Monoclinic Hf3NbTi2N6 from first principles

This crystal was built from Hf3ZrTi2N6 (C2/m; itself made from TiN by substitution) by replacing Zr by Nb.

VASP relaxed the cell in r2SCAN, with PBE PAW potentials (N, Ti_sv, Nb_sv, Hf_pv), a 520 eV cutoff, Gaussian smearing of 0.1 eV. A copy was also relaxed with the machine-learned potential PET-OMAD-S.

Computing times, on virtual CPUs of a shared Intel Xeon server
Method | k-points | One run
r2SCAN (VASP) | 8×8×5 | 3.8 min on 6 CPUs
LAK (VASP) | 8×8×5 | 8.5 min on 4 CPUs
PET-OMAD-S | n/a | under 1 s on 1 CPU
One run is the wall time to compute the 12-atom cell from scratch, at fixed geometry with those k-points, plus any analysis of its bands, orbitals and charges, which differs between methods.

The density of states is a broadened average over interpolated bands, and can be 20% or more from the value at the Fermi level itself.

The crystal is monoclinic (C2/m). Its primitive cell in POSCAR format:
Hf3NbTi2N6
1.0
4.9351 -2.2128 -0.0018
4.9351 2.2128 -0.0018
-1.9762 0 5.9288
N Ti Nb Hf
6 2 1 3
Direct
0.5 0.5 0.5
0.8288 0.8288 0.657
0.1718 0.1718 0.8278
0.5 0.5 0
0.8282 0.8282 0.1722
0.1712 0.1712 0.343
0.6641 0.6641 0.3324
0.3359 0.3359 0.6676
0 0 0
0.3313 0.3313 0.1664
0 0 0.5
0.6687 0.6687 0.8336

Formation energy (eV/atom): r2SCAN gives −1.843, PET-OMAD-S gives −1.809
Volume per atom (Å³): r2SCAN gives 10.79, PET-OMAD-S gives 10.60
Bulk modulus (GPa): PET-OMAD-S gives 273
Density of states within 0.4 eV of E_F (states/eV per atom): r2SCAN gives 0.41

It has no band gap in r2SCAN.

At 0 K, PET-OMAD-S finds no imaginary vibration in a supercell of 48 atoms.